Orthorhombic Tl2SbBi from first principles

Tl2SbBi was derived from Ga2SbBi (P-4m2) by replacing Ga by Tl, then rearranging the Sb and Bi atoms into a pattern of space group Ima2.

How was it computed?
We optimised the atoms and lattice with plane-wave r2SCAN in VASP, keeping the symmetry. For comparison we relaxed it with PBEsol (VASP) and the machine-learned potential PET-OMat-S.

Computing times, on virtual CPUs of a shared Intel Xeon server
Method | k-points | One run
r2SCAN (VASP) | 5×5×5 | not given
r2SCAN (GPAW) | 5×5×5 | 37 min on 8 CPUs
PBEsol (VASP) | 5×5×5 | not given
PET-OMat-S | n/a | under 1 s on 1 CPU
One run is the wall time to compute the 16-atom cell from scratch, at fixed geometry with those k-points, plus any analysis of its bands, orbitals and charges, which differs between methods.

The density of states is a broadened average over interpolated bands, and can be 20% or more from the value at the Fermi level itself. The k-mesh alone can make changes of about 3% in the density of states, so its trend here is hardly resolved.

Where are the atoms?
Orthorhombic, Ima2 (No. 46), with a = 9.618 Å, b = 9.630 Å, c = 13.593 Å
Tl 4b (1/4, 0.003, 0.1193), 8c (0.004, 0.254, 0.3714), 4b (1/4, 0.496, 0.1238)
Sb 4b (1/4, 0.249, 0.2463), 4a (0, 0, 0.9966)
Bi 4a (0, 0, 0.4959), 4b (3/4, 0.249, 0.2464)

What does the calculation predict?
Property | Method and value
Formation energy (eV/atom) | r2SCAN gives 0.128, PBEsol gives 0.202, PET-OMat-S gives 0.173
Volume per atom (Å³) | r2SCAN gives 39.34, PBEsol gives 38.49, PET-OMat-S gives 41.09
Density of states within 0.4 eV of E_F (states/eV per atom) | r2SCAN gives 0.18, PBEsol gives 0.21

It has no band gap in r2SCAN, and the states at the Fermi level are mainly Bi p and Sb p.

What is known of its stability?
At 0 K, PET-OMat-S finds a vibration that is very soft or unstable. In r2SCAN it is unstable against its elements.